Relaxed structures: CsScCdCl6

In CsScCdCl6, every Cl atom was replaced by F, Br or I. Each began in the structure of CsScCdCl6, and the atoms and the lattice relaxed within its symmetry.

CsScCdCl6 (P312), relaxed in r2SCAN (our DFT code):
{"group": "P312", "cell": {"a": 6.704, "c": 7.789}, "sites": [["Cd", "1f", "2/3", "1/3", 0.5], ["Cl", "6l", 0.3181, 0.032, 0.6875], ["Cs", "1c", "1/3", "2/3", 0], ["Sc", "1b", 0, 0, 0.5]]}

CsScCdCl6 (P312), relaxed in LDA (VASP):
{"group": "P312", "cell": {"a": 6.548, "c": 7.437}, "sites": [["Cd", "1f", "2/3", "1/3", 0.5], ["Cl", "6l", 0.3187, 0.0323, 0.6952], ["Cs", "1c", "1/3", "2/3", 0], ["Sc", "1b", 0, 0, 0.5]]}

CsScCdCl6 (P312), relaxed in r2SCAN+SOC (our DFT code):
{"group": "P312", "cell": {"a": 6.703, "c": 7.789}, "sites": [["Cd", "1f", "2/3", "1/3", 0.5], ["Cl", "6l", 0.3181, 0.032, 0.6875], ["Cs", "1c", "1/3", "2/3", 0], ["Sc", "1b", 0, 0, 0.5]]}

CsScCdF6 (P312), relaxed in LDA (VASP):
{"group": "P312", "cell": {"a": 5.74, "c": 5.929}, "sites": [["Cd", "1f", "2/3", "1/3", 0.5], ["Cs", "1c", "1/3", "2/3", 0], ["F", "6l", 0.3072, 0.0433, 0.6916], ["Sc", "1b", 0, 0, 0.5]]}

CsScCdF6 (P312), relaxed in r2SCAN+SOC (our DFT code):
{"group": "P312", "cell": {"a": 5.814, "c": 6.282}, "sites": [["Cd", "1f", "2/3", "1/3", 0.5], ["Cs", "1c", "1/3", "2/3", 0], ["F", "6l", 0.3069, 0.0434, 0.6822], ["Sc", "1b", 0, 0, 0.5]]}

CsScCdF6 (P312), relaxed in HSE06 (our DFT code):
{"group": "P312", "cell": {"a": 5.848, "c": 6.336}, "sites": [["Cd", "1f", "2/3", "1/3", 0.5], ["Cs", "1c", "1/3", "2/3", 0], ["F", "6l", 0.3061, 0.0432, 0.6795], ["Sc", "1b", 0, 0, 0.5]]}

CsScCdBr6 (P312), relaxed in r2SCAN (our DFT code):
{"group": "P312", "cell": {"a": 7.047, "c": 8.203}, "sites": [["Br", "6l", 0.3204, 0.0292, 0.6898], ["Cd", "1f", "2/3", "1/3", 0.5], ["Cs", "1c", "1/3", "2/3", 0], ["Sc", "1b", 0, 0, 0.5]]}

CsScCdBr6 (P312), relaxed in LDA (VASP):
{"group": "P312", "cell": {"a": 6.86, "c": 7.874}, "sites": [["Br", "6l", 0.3209, 0.0272, 0.6958], ["Cd", "1f", "2/3", "1/3", 0.5], ["Cs", "1c", "1/3", "2/3", 0], ["Sc", "1b", 0, 0, 0.5]]}

CsScCdBr6 (P312), relaxed in r2SCAN+SOC (our DFT code):
{"group": "P312", "cell": {"a": 7.046, "c": 8.204}, "sites": [["Br", "6l", 0.3204, 0.0289, 0.6898], ["Cd", "1f", "2/3", "1/3", 0.5], ["Cs", "1c", "1/3", "2/3", 0], ["Sc", "1b", 0, 0, 0.5]]}

CsScCdI6 (P312), relaxed in PBEsol (our DFT code):
{"group": "P312", "cell": {"a": 7.478, "c": 8.665}, "sites": [["Cd", "1f", "2/3", "1/3", 0.5], ["Cs", "1c", "1/3", "2/3", 0], ["I", "6l", 0.3235, 0.0256, 0.693], ["Sc", "1b", 0, 0, 0.5]]}

CsScCdI6 (P312), relaxed in LDA (VASP):
{"group": "P312", "cell": {"a": 7.334, "c": 8.514}, "sites": [["Cd", "1f", "2/3", "1/3", 0.5], ["Cs", "1c", "1/3", "2/3", 0], ["I", "6l", 0.324, 0.0203, 0.695], ["Sc", "1b", 0, 0, 0.5]]}

CsScCdI6 (P312), relaxed in r2SCAN+SOC (our DFT code):
{"group": "P312", "cell": {"a": 7.602, "c": 8.788}, "sites": [["Cd", "1f", "2/3", "1/3", 0.5], ["Cs", "1c", "1/3", "2/3", 0], ["I", "6l", 0.3233, 0.0265, 0.6922], ["Sc", "1b", 0, 0, 0.5]]}

CsScCdI6 (P312), relaxed in HSE06 (our DFT code):
{"group": "P312", "cell": {"a": 7.639, "c": 8.756}, "sites": [["Cd", "1f", "2/3", "1/3", 0.5], ["Cs", "1c", "1/3", "2/3", 0], ["I", "6l", 0.3225, 0.0308, 0.6925], ["Sc", "1b", 0, 0, 0.5]]}

CsScCdBr6 (P312), held on the lattice of CsScCdCl6, relaxed in r2SCAN (our DFT code):
{"group": "P312", "cell": {"a": 6.703, "c": 7.79}, "sites": [["Br", "6l", 0.3221, 0.0232, 0.7033], ["Cd", "1f", "2/3", "1/3", 0.5], ["Cs", "1c", "1/3", "2/3", 0], ["Sc", "1b", 0, 0, 0.5]]}

CsScCdBr6 (P312), held on the lattice of CsScCdCl6, relaxed in PBEsol (our DFT code):
{"group": "P312", "cell": {"a": 6.663, "c": 7.626}, "sites": [["Br", "6l", 0.3221, 0.0268, 0.7074], ["Cd", "1f", "2/3", "1/3", 0.5], ["Cs", "1c", "1/3", "2/3", 0], ["Sc", "1b", 0, 0, 0.5]]}

CsScCdBr6 (P312), held on the lattice of CsScCdCl6, relaxed in LDA (VASP):
{"group": "P312", "cell": {"a": 6.548, "c": 7.438}, "sites": [["Br", "6l", 0.3226, 0.0289, 0.7134], ["Cd", "1f", "2/3", "1/3", 0.5], ["Cs", "1c", "1/3", "2/3", 0], ["Sc", "1b", 0, 0, 0.5]]}

CsScCdBr6 (P312), held on the lattice of CsScCdCl6, relaxed in r2SCAN+SOC (our DFT code):
{"group": "P312", "cell": {"a": 6.703, "c": 7.79}, "sites": [["Br", "6l", 0.3221, 0.0232, 0.7034], ["Cd", "1f", "2/3", "1/3", 0.5], ["Cs", "1c", "1/3", "2/3", 0], ["Sc", "1b", 0, 0, 0.5]]}

CsScCdBr6 (P312), held on the lattice of CsScCdCl6, relaxed in HSE06 (our DFT code):
{"group": "P312", "cell": {"a": 6.761, "c": 7.754}, "sites": [["Br", "6l", 0.3215, 0.0276, 0.7044], ["Cd", "1f", "2/3", "1/3", 0.5], ["Cs", "1c", "1/3", "2/3", 0], ["Sc", "1b", 0, 0, 0.5]]}
